Relaxed structures: WMoTe4

A uniaxial stress strained WMoTe4 along [100]. Positive strain is tensile. Indices refer to the conventional cell of the ordered crystal (P21/m). The atoms and the rest of the lattice relaxed, so that the only stress is the imposed one.

WMoTe4 (P21/m), +1.5% uniaxial strain along [100], relaxed in PBE+D3(BJ) (VASP):
{"group": "P2_1/m", "cell": {"a": 6.39, "b": 3.47, "c": 13.345, "beta": 94.13}, "sites": [["Mo", "2e", 0.1828, 0.25, 0.0078], ["Te", "2e", 0.0542, 0.25, 0.3931], ["Te", "2e", 0.0954, 0.75, 0.1544], ["Te", "2e", 0.412, 0.75, 0.8942], ["Te", "2e", 0.4429, 0.25, 0.6563], ["W", "2e", 0.3232, 0.75, 0.5069]]}

WMoTe4 (P21/m), +3% uniaxial strain along [100], relaxed in PBE+D3(BJ) (VASP):
{"group": "P2_1/m", "cell": {"a": 6.485, "b": 3.455, "c": 13.289, "beta": 94.61}, "sites": [["Mo", "2e", 0.1838, 0.25, 0.0073], ["Te", "2e", 0.0516, 0.25, 0.3932], ["Te", "2e", 0.0964, 0.75, 0.1543], ["Te", "2e", 0.4116, 0.75, 0.8943], ["Te", "2e", 0.4458, 0.25, 0.6562], ["W", "2e", 0.3226, 0.75, 0.5064]]}

WMoTe4 (P21/m), +4.5% uniaxial strain along [100], relaxed in PBE+D3(BJ) (VASP):
{"group": "P2_1/m", "cell": {"a": 6.579, "b": 3.438, "c": 13.247, "beta": 94.95}, "sites": [["Mo", "2e", 0.185, 0.25, 0.0067], ["Te", "2e", 0.0496, 0.25, 0.3933], ["Te", "2e", 0.0971, 0.75, 0.1539], ["Te", "2e", 0.4118, 0.75, 0.8943], ["Te", "2e", 0.4479, 0.25, 0.656], ["W", "2e", 0.3218, 0.75, 0.5058]]}

WMoTe4 (P21/m), +4.5% uniaxial strain along [100], other dimensions held, relaxed in PBE+D3(BJ) (VASP):
{"group": "P2_1/m", "cell": {"a": 6.579, "b": 3.484, "c": 13.419, "beta": 93.64}, "sites": [["Mo", "2e", 0.1837, 0.25, 0.0067], ["Te", "2e", 0.0567, 0.25, 0.3953], ["Te", "2e", 0.0922, 0.75, 0.1517], ["Te", "2e", 0.4158, 0.75, 0.8962], ["Te", "2e", 0.441, 0.25, 0.6538], ["W", "2e", 0.3225, 0.75, 0.5063]]}
